Relaxed structures: Ir2Rh9Co

One point defect at a time was put into Ir2Rh9Co: Ir-on-Co antisite; Ir vacancy; B interstitial. The perfect cell has 48 atoms. Its lattice was held, and the atoms relaxed.

Ir2Rh9Co (P4/mmm), spin-polarized, not the ground state, relaxed in r2SCAN:
{"group": "P4/mmm", "cell": {"a": 3.799, "c": 11.339}, "sites": [["Co", "1a", 0, 0, 0], ["Ir", "2g", 0, 0, 0.3298], ["Rh", "1c", 0.5, 0.5, 0], ["Rh", "2e", 0, 0.5, 0.5], ["Rh", "2h", 0.5, 0.5, 0.3334], ["Rh", "4i", 0, 0.5, 0.163]]}

Ir2Rh9Co (P4/mmm), spin-polarized, not the ground state, relaxed in PBEsol:
{"group": "P4/mmm", "cell": {"a": 3.77, "c": 11.289}, "sites": [["Co", "1a", 0, 0, 0], ["Ir", "2g", 0, 0, 0.33], ["Rh", "1c", 0.5, 0.5, 0], ["Rh", "2e", 0, 0.5, 0.5], ["Rh", "2h", 0.5, 0.5, 0.3324], ["Rh", "4i", 0, 0.5, 0.1628]]}

A neutral Ir-on-Co antisite in Ir2Rh9Co (P4/mmm), 48-atom cell, spin-polarized, not the ground state, relaxed in r2SCAN:
{"group": "I4/mmm", "cell": {"a": 7.598, "c": 22.679}, "sites": [["Co", "2b", 0, 0, 0.5], ["Co", "4c", 0, 0.5, 0], ["Ir", "2a", 0, 0, 0], ["Ir", "4e", 0, 0, 0.1659], ["Ir", "4e", 0, 0, 0.3346], ["Ir", "8g", 0, 0.5, 0.1652], ["Rh", "8h", 0.2488, 0.2488, 0], ["Rh", "16m", 0.2499, 0.2499, 0.3334], ["Rh", "16n", 0, 0.2492, 0.4185], ["Rh", "16n", 0, 0.25, 0.2503], ["Rh", "16n", 0, 0.2518, 0.0824]]}

A neutral Ir-on-Co antisite in Ir2Rh9Co (P4/mmm), 48-atom cell, spin-polarized, not the ground state, relaxed in PBEsol:
{"group": "I4/mmm", "cell": {"a": 7.54, "c": 22.577}, "sites": [["Co", "2b", 0, 0, 0.5], ["Co", "4c", 0, 0.5, 0], ["Ir", "2a", 0, 0, 0], ["Ir", "4e", 0, 0, 0.1657], ["Ir", "4e", 0, 0, 0.3347], ["Ir", "8g", 0, 0.5, 0.1654], ["Rh", "8h", 0.2494, 0.2494, 0.5], ["Rh", "16m", 0.2499, 0.2499, 0.3337], ["Rh", "16n", 0, 0.2495, 0.4184], ["Rh", "16n", 0, 0.2498, 0.2502], ["Rh", "16n", 0, 0.2521, 0.0822]]}

A neutral Ir vacancy in Ir2Rh9Co (P4/mmm), 48-atom cell, spin-polarized, not the ground state, relaxed in r2SCAN:
{"group": "I4mm", "cell": {"a": 7.598, "c": 22.679}, "sites": [["Co", "2a", 0, 0, 0.0017], ["Co", "2a", 0, 0, 0.5002], ["Co", "4b", 0, 0.5, 0.0016], ["Ir", "2a", 0, 0, 0.3341], ["Ir", "2a", 0, 0, 0.6651], ["Ir", "2a", 0, 0, 0.8342], ["Ir", "4b", 0, 0.5, 0.1648], ["Ir", "4b", 0, 0.5, 0.3344], ["Rh", "8c", 0.2484, 0.2484, 0.1665], ["Rh", "8c", 0.2493, 0.2493, 0.0001], ["Rh", "8c", 0.25, 0.25, 0.3333], ["Rh", "8d", 0, 0.2482, 0.2493], ["Rh", "8d", 0, 0.2496, 0.9186], ["Rh", "8d", 0, 0.2496, 0.0825], ["Rh", "8d", 0, 0.2501, 0.75], ["Rh", "8d", 0, 0.2502, 0.5814], ["Rh", "8d", 0, 0.2511, 0.4178]]}

A neutral Ir vacancy in Ir2Rh9Co (P4/mmm), 48-atom cell, spin-polarized, not the ground state, relaxed in PBEsol:
{"group": "I4mm", "cell": {"a": 7.54, "c": 22.577}, "sites": [["Co", "2a", 0, 0, 0.0015], ["Co", "2a", 0, 0, 0.5003], ["Co", "4b", 0, 0.5, 0.0014], ["Ir", "2a", 0, 0, 0.3339], ["Ir", "2a", 0, 0, 0.6653], ["Ir", "2a", 0, 0, 0.8345], ["Ir", "4b", 0, 0.5, 0.1648], ["Ir", "4b", 0, 0.5, 0.3343], ["Rh", "8c", 0.2483, 0.2483, 0.1661], ["Rh", "8c", 0.2498, 0.2498, 0.0002], ["Rh", "8c", 0.25, 0.25, 0.3337], ["Rh", "8d", 0, 0.2483, 0.2492], ["Rh", "8d", 0, 0.2486, 0.0824], ["Rh", "8d", 0, 0.2497, 0.9187], ["Rh", "8d", 0, 0.25, 0.5814], ["Rh", "8d", 0, 0.2503, 0.75], ["Rh", "8d", 0, 0.2509, 0.418]]}

A neutral B interstitial in Ir2Rh9Co (P4/mmm), 48-atom cell, spin-polarized, not the ground state, relaxed in r2SCAN:
{"group": "I4mm", "cell": {"a": 7.598, "c": 22.679}, "sites": [["B", "2a", 0, 0, 0.0789], ["Co", "2a", 0, 0, 0.4982], ["Co", "2a", 0, 0, 0.9921], ["Co", "4b", 0, 0.5, 0.496], ["Ir", "2a", 0, 0, 0.1691], ["Ir", "2a", 0, 0, 0.3334], ["Ir", "2a", 0, 0, 0.6638], ["Ir", "2a", 0, 0, 0.8334], ["Ir", "4b", 0, 0.5, 0.165], ["Ir", "4b", 0, 0.5, 0.3331], ["Rh", "8c", 0.2477, 0.2477, 0.4977], ["Rh", "8c", 0.2486, 0.2486, 0.6659], ["Rh", "8c", 0.2498, 0.2498, 0.832], ["Rh", "8d", 0, 0.2471, 0.5801], ["Rh", "8d", 0, 0.2492, 0.4164], ["Rh", "8d", 0, 0.2494, 0.7489], ["Rh", "8d", 0, 0.251, 0.9166], ["Rh", "8d", 0, 0.2515, 0.2491], ["Rh", "8d", 0, 0.2667, 0.0791]]}

A neutral B interstitial in Ir2Rh9Co (P4/mmm), 48-atom cell, spin-polarized, not the ground state, relaxed in PBEsol:
{"group": "I4mm", "cell": {"a": 7.54, "c": 22.577}, "sites": [["B", "2a", 0, 0, 0.0772], ["Co", "2a", 0, 0, 0.4982], ["Co", "2a", 0, 0, 0.9919], ["Co", "4b", 0, 0.5, 0.4967], ["Ir", "2a", 0, 0, 0.1684], ["Ir", "2a", 0, 0, 0.3335], ["Ir", "2a", 0, 0, 0.6641], ["Ir", "2a", 0, 0, 0.8333], ["Ir", "4b", 0, 0.5, 0.1649], ["Ir", "4b", 0, 0.5, 0.3334], ["Rh", "8c", 0.2477, 0.2477, 0.4976], ["Rh", "8c", 0.2487, 0.2487, 0.6654], ["Rh", "8c", 0.2499, 0.2499, 0.8324], ["Rh", "8d", 0, 0.2464, 0.5801], ["Rh", "8d", 0, 0.2494, 0.4165], ["Rh", "8d", 0, 0.2495, 0.7488], ["Rh", "8d", 0, 0.251, 0.9168], ["Rh", "8d", 0, 0.2512, 0.249], ["Rh", "8d", 0, 0.2674, 0.0791]]}
